Relaxed structures: InGaNAs

Films of InGaNAs with (11-20) faces were cut to different thicknesses. Each has the bulk's composition, and bare surfaces. Indices refer to the conventional cell of the ordered crystal (P3m1). The in-plane lattice was held at the bulk's, and all atoms relaxed.

The (11-20) surface of InGaNAs (P3m1), 3.8 Å film, relaxed in PBE (VASP):
8
Lattice="6.2689 0 0 0 6.5951 0 0 0 14.9036" pbc="T T F"
As 5.521 3.148 5.96
In 3.145 3.02 6.959
N 2.066 1.255 7.063
Ga 0.238 1.37 7.307
Ga 0.238 4.668 7.597
N 2.066 4.552 7.84
In 3.145 6.318 7.945
As 5.521 6.446 8.943

The (11-20) surface of InGaNAs (P3m1), 5.7 Å film, relaxed in PBE (VASP):
12
Lattice="6.2689 0 0 0 6.5951 0 0 0 16.8073" pbc="T T F"
As 5.614 3.523 6.091
N 2.123 1.144 6.712
Ga 0.278 1.383 6.75
In 3.145 2.981 6.809
Ga 0.205 4.223 8.404
N 2.203 4.306 8.404
In 2.738 6.473 8.404
As 5.447 6.507 8.404
In 3.145 2.981 9.998
N 2.123 1.144 10.095
Ga 0.278 1.383 10.057
As 5.614 3.523 10.717

The (11-20) surface of InGaNAs (P3m1), 7.6 Å film, relaxed in PBE (VASP):
16
Lattice="6.2689 0 0 0 6.5951 0 0 0 18.7109" pbc="T T F"
As 5.619 3.454 5.933
N 2.127 1.238 6.932
Ga 0.281 1.435 6.888
In 3.24 3.028 6.938
Ga 0.223 4.284 8.154
N 2.192 4.339 8.351
In 2.774 6.48 8.445
As 5.485 6.519 8.489
As 5.485 3.222 10.222
In 2.774 3.183 10.266
N 2.192 1.041 10.359
Ga 0.223 0.986 10.557
N 2.127 4.536 11.779
Ga 0.281 4.732 11.823
In 3.24 6.326 11.773
As 5.619 0.157 12.778
